V2In (Cmcm)

V2In was built from V2Al (I4/mmm) by relaxing it anew from a structure of space group Cmcm, then replacing Al by In.

VASP relaxed the cell in r2SCAN, with PBE PAW potentials (V_sv, In_d), a 500 eV cutoff, Gaussian smearing of 0.1 eV. That geometry also served for the hybrid HSE06 (our DFT code). A copy was also relaxed with PBEsol (VASP).

Computing times, on virtual CPUs of a shared AMD EPYC server
Method | k-points | One run
r2SCAN (VASP) | 9×9×9 | not given
PBEsol (VASP) | 9×9×9 | not given
r2SCAN+D3(BJ)-ATM (our DFT code) | 9×9×9 | 31 s on 1 CPU
TM (VASP) | 9×9×9 | not given
HSE06 (our DFT code) | 7×7×7 | 42 s on 4 CPUs
RPA@r2SCAN (VASP) | n/a | not given
One run is the wall time to compute the 6-atom cell from scratch, at fixed geometry with those k-points, plus any analysis of its bands, orbitals and charges, which differs between methods. The RPA's time for a cell covers about twenty starts of its program, on the primitive cell and several k-meshes, which count as one run.

The cell's proportions changed by 69% as it relaxed. Optical values are for the mean permittivity over polarisations, from direct transitions, broadened by 0.1 eV or more, and lack excitons, local fields and phonons. They have a k-mesh of their own (14×14×14), which can leave them a few per cent off. Free electrons have Gaussian fillings of 0.2 eV here, and an assumed damping of 0.1 eV. In tests on known metals, the reflectance of orange or red light was typically 5 points off, but up to 30 in coloured ones such as copper and gold. In tests on known crystals, the index and extinction at 193 nm were typically 0.1 off, and at times 0.6. HSE06 tends to make a metal's bands too wide and its moments too large, so a GGA is often nearer to measurement. The density of states is a broadened average over interpolated bands, and can be 20% or more from the value at the Fermi level itself.

data_V2In
_symmetry_space_group_name_H-M 'Cmcm'
_symmetry_Int_Tables_number 63
_cell_length_a 4.442
_cell_length_b 12.717
_cell_length_c 3.356
_cell_angle_alpha 90
_cell_angle_beta 90
_cell_angle_gamma 90
loop_
_atom_site_label
_atom_site_fract_x
_atom_site_fract_y
_atom_site_fract_z
In1 0 0.5949 0.25
V1 0 0.0817 0.75
V2 0 0.2327 0.25

At 0 K, LDA in our DFT code finds no imaginary vibration at the zone centre. In r2SCAN it is unstable against its elements. The RPA's numerical error is about 5 meV per atom in a crystal with a clear gap and 15 in one without, or at times three times that, so it doesn't resolve smaller differences. In RPA@r2SCAN (VASP), at the r2SCAN geometry, this crystal's formation energy from the elements is 0.063 eV/atom.

Property | r2SCAN | HSE06 | PBEsol
Formation energy (eV/atom) | 0.096 | n/a | 0.132
Volume per atom (Å³) | 15.80 | n/a | 15.41
Reflectance at 589 nm (%) | 53.9 | n/a | 57.7
Refractive index at 589 nm | 3.69 | n/a | 3.82
Extinction coefficient at 193 nm | 2.41 | n/a | 2.43
Density of states at E_F (states/eV per atom) | 0.93 | 0.70 | 0.97

It has no band gap in r2SCAN, and the states at the Fermi level are mainly V d. It has none in HSE06 either.